Trigonal MgGeSi2O6 from first principles

The starting structure is that of GeTiO3 (R-3), with Ti replaced by Si and half of the Ge replaced by Mg in one ordered arrangement.

How was it computed?
The geometry is from rev-vdW-DF2 (VASP, 520 eV cutoff) under symmetry constraints. Single-point runs followed with the hybrid HSE06@PBE (GPAW) and MS2 (GPAW).

Computing times, on virtual CPUs of a shared server
Method | k-points | One run
rev-vdW-DF2 (VASP) | 6×6×6 | not given
MS2 (GPAW) | 6×6×6 | 10 min on 6 CPUs
HSE06@PBE (GPAW) | 3×3×3 | 3.9 min on 2 CPUs
One run is the wall time to compute the 10-atom cell from scratch, at fixed geometry with those k-points, plus any analysis of its bands, orbitals and charges, which differs between methods.

The HSE06@PBE k-mesh misses a band edge, which was reached by a step of 0.43 eV along the rev-vdW-DF2 bands. In rev-vdW-DF2, the conduction edge lies off the points of symmetry and was only roughly located, which at times puts the electron mass 10% or more off.

Where are the atoms?
data_MgGeSi2O6
_symmetry_space_group_name_H-M 'R3'
_symmetry_Int_Tables_number 146
_cell_length_a 4.732
_cell_length_b 4.732
_cell_length_c 18.047
_cell_angle_alpha 90
_cell_angle_beta 90
_cell_angle_gamma 120
loop_
_atom_site_label
_atom_site_fract_x
_atom_site_fract_y
_atom_site_fract_z
O1 0.3336 0.0441 0.2223
O2 0.3341 0.3063 0.1128
Mg1 0 0 0.596
Si1 0 0 0.8367
Si2 0 0 0.1698
Ge1 0 0 0.392

Mg has 3 O at 1.93 Å; Si has 6 O at 1.76 to 1.83 Å; Ge has 3 O at 1.97 Å.

What does the calculation predict?
Property | rev-vdW-DF2 | HSE06@PBE | MS2
Band gap (eV) | 2.96 | 4.16 | 3.24
Formation energy (eV/atom) | −2.469 | n/a | n/a
Volume per atom (Å³) | 11.67 | n/a | n/a
Harmonic-mean electron mass (m_e) | 1.176 | n/a | 1.189
Harmonic-mean hole mass (m_e) | 1.27 | n/a | 1.22

In rev-vdW-DF2 the gap is indirect; the valence edge is mainly O p and Ge s. Local-orbital LDA in the program SIESTA has no result, as it relaxes the crystal to another structure.